Crystal record: ScInSb2Se6 (R3m)

ScInSb2Se6 was derived from ScBiSb2Te6 (R3m; itself made from BiSb3Te6 by substitution) by replacing Bi by In, then replacing Te by Se.

r2SCAN+rVV10: meta-GGA DFT (our DFT code), gave the structure
HSE06: hybrid DFT (our DFT code), at the r2SCAN+rVV10 geometry
rVV10: plane-wave DFT (our DFT code), relaxed for itself

Computing times, on virtual CPUs of a shared AMD EPYC server
Method | k-points | One run
r2SCAN+rVV10 (our DFT code) | 7×7×7 | 1.7 min on 2 CPUs
rVV10 (our DFT code) | 7×7×7 | 1.9 min on 1 CPU
LAK (VASP) | 7×7×7 | not given
HSE06 (our DFT code) | 4×4×4 | 71 s on 4 CPUs
One run is the wall time to compute the 10-atom cell from scratch, at fixed geometry with those k-points, plus any analysis of its bands, orbitals and charges, which differs between methods.

Spin-orbit coupling is left out of the properties listed below, though the crystal holds Sb.

Property | r2SCAN+rVV10 | HSE06 | rVV10
Band gap (eV) | 0.39 | 0.64 | 0.23
Formation energy (eV/atom) | −0.771 | n/a | −0.639
Volume per atom (Å³) | 26.09 | n/a | 27.02
Harmonic-mean electron mass (m_e) | 0.476 | n/a | n/a
Highest TO phonon at Γ (cm⁻¹) | 271 | n/a | 244

In r2SCAN+rVV10 the gap is indirect; the valence edge is mainly Se p; the conduction edge is mainly In s and Se p. BEEF-vdW in the program VASP disagrees on the harmonic-mean electron mass, giving 0.629 m_e.

At 0 K, r2SCAN+rVV10 finds no imaginary vibration at the zone centre, though rVV10 finds a vibration that is very soft or unstable.

The crystal is trigonal (R3m). Its primitive cell in extended XYZ format, in Å:
10
Lattice="-3.9641 0 0 1.982 -3.433 0 1.982 1.1443 19.169" pbc="T T T"
Sc 0 0 11.393
Sb 0 0 17.268
Sb 0 -2.289 1.907
Se -1.982 -1.144 3.484
Se 0 -2.289 12.671
Se 0 0 6.43
Se 1.982 -1.144 15.702
Se 0 0 0.015
Se 1.982 -1.144 9.643
In 0 -2.289 7.749